Zr4Al2CN (P-3m1)

The starting structure is that of Zr2AlN (P6_3/mmc), with half of the N replaced by C in one ordered arrangement.

How was it computed?
The geometry is from PBEsol (VASP, 520 eV cutoff) under symmetry constraints. Values from the machine-learned potential PET-OMat-S and LDA (Quantum ESPRESSO) follow a separate relaxation.

Computing times, on virtual CPUs of a shared server
Method | k-points | One run
PBEsol (VASP) | 13×13×3 | not given
LDA (Quantum ESPRESSO) | 13×13×3 | 85 s on 4 CPUs
SCAN (VASP) | 13×13×3 | not given
PET-OMat-S | n/a | under 1 s on 1 CPU
One run is the wall time to compute the 8-atom cell from scratch, at fixed geometry with those k-points, plus any analysis of its bands, orbitals and charges, which differs between methods.

The density of states is a broadened average over interpolated bands, and can be 20% or more from the value at the Fermi level itself. The formation energy's elemental references include diamond-cubic C.

Where are the atoms?
Trigonal, P-3m1 (No. 164), with a = 3.264 Å, c = 14.349 Å
C 1a (0, 0, 0)
N 1b (0, 0, 1/2)
Al 2d (2/3, 1/3, 0.2523)
Zr 2d (1/3, 2/3, 0.4138), 2d (1/3, 2/3, 0.0882)

What does the calculation predict?
Property | Method and value
Formation energy (eV/atom) | PBEsol gives −0.969, PET-OMat-S gives −0.915
Volume per atom (Å³) | PBEsol gives 16.55, PET-OMat-S gives 16.98, LDA gives 16.20
Bulk modulus (GPa) | PET-OMat-S gives 123
Density of states at E_F (states/eV per atom) | PBEsol gives 0.38, LDA gives 0.37

It has no band gap in PBEsol, and the states at the Fermi level are mainly Zr d.

What is known of its stability?
At 0 K, PET-OMat-S finds no imaginary vibration in a supercell of 32 atoms.